Relaxed structures: HfZr3Nb2N6

The amount of Sn in HfZr3Nb2N6 was varied, by putting it in place of one Zr atom (site 1 of 2) in cells of 48 and 24 atoms. In each cell the atoms and the lattice relaxed.

HfZr3Nb2N6 (P-6m2), relaxed in r2SCAN+D3(BJ)-ATM:
{"group": "P-6m2", "cell": {"a": 3.091, "c": 16.538}, "sites": [["Hf", "1a", 0, 0, 0], ["N", "2i", "2/3", "1/3", 0.0814], ["N", "2i", "2/3", "1/3", 0.2531], ["N", "2i", "2/3", "1/3", 0.4132], ["Nb", "2g", 0, 0, 0.3333], ["Zr", "1d", "1/3", "2/3", 0.5], ["Zr", "2h", "1/3", "2/3", 0.1654]]}

Sn substituting for Zr (site 1 of 2) in HfZr3Nb2N6 (P-6m2), 8.33% Sn, relaxed in r2SCAN:
{"group": "P3m1", "cell": {"a": 6.2, "c": 16.683}, "sites": [["Hf", "1b", "1/3", "2/3", 0.9955], ["Hf", "3d", 0.3336, 0.1668, 0.9966], ["N", "1c", "2/3", "1/3", 0.0811], ["N", "1c", "2/3", "1/3", 0.2543], ["N", "1c", "2/3", "1/3", 0.4149], ["N", "1c", "2/3", "1/3", 0.5871], ["N", "1c", "2/3", "1/3", 0.7465], ["N", "1c", "2/3", "1/3", 0.9167], ["N", "3d", 0.1655, 0.3311, 0.4159], ["N", "3d", 0.1661, 0.3322, 0.9157], ["N", "3d", 0.1667, 0.3334, 0.7462], ["N", "3d", 0.1668, 0.3336, 0.5872], ["N", "3d", 0.1718, 0.3435, 0.0758], ["N", "3d", 0.1731, 0.3462, 0.259], ["Nb", "1b", "1/3", "2/3", 0.3382], ["Nb", "1b", "1/3", "2/3", 0.6666], ["Nb", "3d", 0.3332, 0.1666, 0.6665], ["Nb", "3d", 0.3342, 0.1671, 0.3358], ["Sn", "1a", 0, 0, 0.1642], ["Zr", "1a", 0, 0, 0.5008], ["Zr", "1a", 0, 0, 0.8335], ["Zr", "3d", 0, 0.5, 0.5009], ["Zr", "3d", 0.0004, 0.5002, 0.8339], ["Zr", "3d", 0.0043, 0.5022, 0.1667]]}

Sn substituting for Zr (site 1 of 2) in HfZr3Nb2N6 (P-6m2), 8.33% Sn, relaxed in PBEsol:
{"group": "P3m1", "cell": {"a": 6.166, "c": 16.52}, "sites": [["Hf", "1b", "1/3", "2/3", 0.9953], ["Hf", "3d", 0.3338, 0.1669, 0.9969], ["N", "1c", "2/3", "1/3", 0.0819], ["N", "1c", "2/3", "1/3", 0.2544], ["N", "1c", "2/3", "1/3", 0.4147], ["N", "1c", "2/3", "1/3", 0.5871], ["N", "1c", "2/3", "1/3", 0.7462], ["N", "1c", "2/3", "1/3", 0.9162], ["N", "3d", 0.1653, 0.3307, 0.4158], ["N", "3d", 0.166, 0.3321, 0.9153], ["N", "3d", 0.1668, 0.3335, 0.7458], ["N", "3d", 0.1668, 0.3336, 0.5873], ["N", "3d", 0.1722, 0.3443, 0.0766], ["N", "3d", 0.1734, 0.3469, 0.2591], ["Nb", "1b", "1/3", "2/3", 0.3387], ["Nb", "1b", "1/3", "2/3", 0.6665], ["Nb", "3d", 0.3331, 0.1666, 0.6663], ["Nb", "3d", 0.3342, 0.1671, 0.3358], ["Sn", "1a", 0, 0, 0.1646], ["Zr", "1a", 0, 0, 0.5009], ["Zr", "1a", 0, 0, 0.8332], ["Zr", "3d", 0.0002, 0.5001, 0.8335], ["Zr", "3d", 0.0037, 0.5019, 0.1669], ["Zr", "3d", 0.5, 0.0001, 0.5009]]}

Sn substituting for Zr (site 1 of 2) in HfZr3Nb2N6 (P-6m2), 8.33% Sn, relaxed in r2SCAN+D3(BJ)-ATM:
{"group": "P3m1", "cell": {"a": 6.186, "c": 16.649}, "sites": [["Hf", "1b", "1/3", "2/3", 0.9956], ["Hf", "3d", 0.3337, 0.1669, 0.9966], ["N", "1c", "2/3", "1/3", 0.0812], ["N", "1c", "2/3", "1/3", 0.2542], ["N", "1c", "2/3", "1/3", 0.4149], ["N", "1c", "2/3", "1/3", 0.5871], ["N", "1c", "2/3", "1/3", 0.7465], ["N", "1c", "2/3", "1/3", 0.9167], ["N", "3d", 0.1656, 0.3312, 0.4159], ["N", "3d", 0.1661, 0.3322, 0.9157], ["N", "3d", 0.1667, 0.3334, 0.7462], ["N", "3d", 0.1668, 0.3336, 0.5872], ["N", "3d", 0.1716, 0.3432, 0.076], ["N", "3d", 0.1728, 0.3456, 0.2589], ["Nb", "1b", "1/3", "2/3", 0.3381], ["Nb", "1b", "1/3", "2/3", 0.6666], ["Nb", "3d", 0.3332, 0.1666, 0.6664], ["Nb", "3d", 0.3342, 0.1671, 0.3358], ["Sn", "1a", 0, 0, 0.1642], ["Zr", "1a", 0, 0, 0.5009], ["Zr", "1a", 0, 0, 0.8335], ["Zr", "3d", 0, 0.5, 0.5009], ["Zr", "3d", 0.0004, 0.5002, 0.8339], ["Zr", "3d", 0.0042, 0.5021, 0.1667]]}

Sn substituting for Zr (site 1 of 2) in HfZr3Nb2N6 (P-6m2), 16.7% Sn, relaxed in r2SCAN:
24
Lattice="3.1049 0 0 -1.5524 2.6889 0 0 0 34.2556" pbc="T T T"
N 1.538 0.826 0.724
Sn 1.538 0.827 2.884
N 1.538 0.827 5.087
Nb 1.538 2.619 6.243
N 1.538 0.827 7.591
Zr -0.014 1.723 8.955
N 1.538 0.826 10.39
Nb 1.538 2.619 11.711
N 1.538 0.826 13.031
Zr -0.014 1.723 14.496
N 1.538 0.826 15.884
Hf 1.538 2.619 17.229
N 1.538 0.826 18.577
Zr -0.014 1.723 19.968
N 1.538 0.827 21.421
Nb 1.538 2.619 22.748
N 1.538 0.827 24.067
Zr -0.014 1.723 25.501
N 1.538 0.827 26.932
Nb 1.538 2.619 28.255
N 1.538 0.827 29.58
Zr -0.014 1.723 31.057
N 1.538 0.827 32.402
Hf 1.538 2.619 33.819

Sn substituting for Zr (site 1 of 2) in HfZr3Nb2N6 (P-6m2), 16.7% Sn, relaxed in PBEsol:
24
Lattice="3.0866 0 0 -1.5433 2.673 0 -0.0004 -0.0002 33.9706" pbc="T T T"
N 1.529 0.822 0.713
Sn 1.529 0.821 2.859
N 1.529 0.821 5.052
Nb 1.529 2.603 6.208
N 1.529 0.821 7.535
Zr -0.015 1.712 8.893
N 1.529 0.821 10.318
Nb 1.529 2.603 11.623
N 1.529 0.821 12.928
Zr -0.015 1.712 14.377
N 1.529 0.821 15.748
Hf 1.529 2.603 17.091
N 1.529 0.821 18.436
Zr -0.014 1.713 19.81
N 1.529 0.822 21.248
Nb 1.529 2.604 22.56
N 1.529 0.822 23.865
Zr -0.014 1.713 25.283
N 1.529 0.822 26.701
Nb 1.529 2.604 28.008
N 1.529 0.822 29.319
Zr -0.014 1.713 30.783
N 1.529 0.822 32.112
Hf 1.529 2.604 33.516

Sn substituting for Zr (site 1 of 2) in HfZr3Nb2N6 (P-6m2), 16.7% Sn, relaxed in r2SCAN+D3(BJ)-ATM:
24
Lattice="3.0983 0 0 -1.5491 2.6832 0 0 0 34.1801" pbc="T T T"
N 1.535 0.825 0.729
Sn 1.535 0.825 2.879
N 1.535 0.825 5.068
Nb 1.535 2.614 6.226
N 1.535 0.825 7.57
Zr -0.014 1.719 8.933
N 1.535 0.825 10.364
Nb 1.535 2.614 11.683
N 1.535 0.825 13
Zr -0.014 1.719 14.462
N 1.535 0.825 15.847
Hf 1.535 2.614 17.191
N 1.535 0.825 18.537
Zr -0.014 1.719 19.925
N 1.535 0.825 21.375
Nb 1.535 2.614 22.699
N 1.535 0.825 24.016
Zr -0.014 1.719 25.446
N 1.535 0.825 26.874
Nb 1.535 2.614 28.195
N 1.535 0.825 29.518
Zr -0.014 1.719 30.991
N 1.535 0.825 32.335
Hf 1.535 2.614 33.746
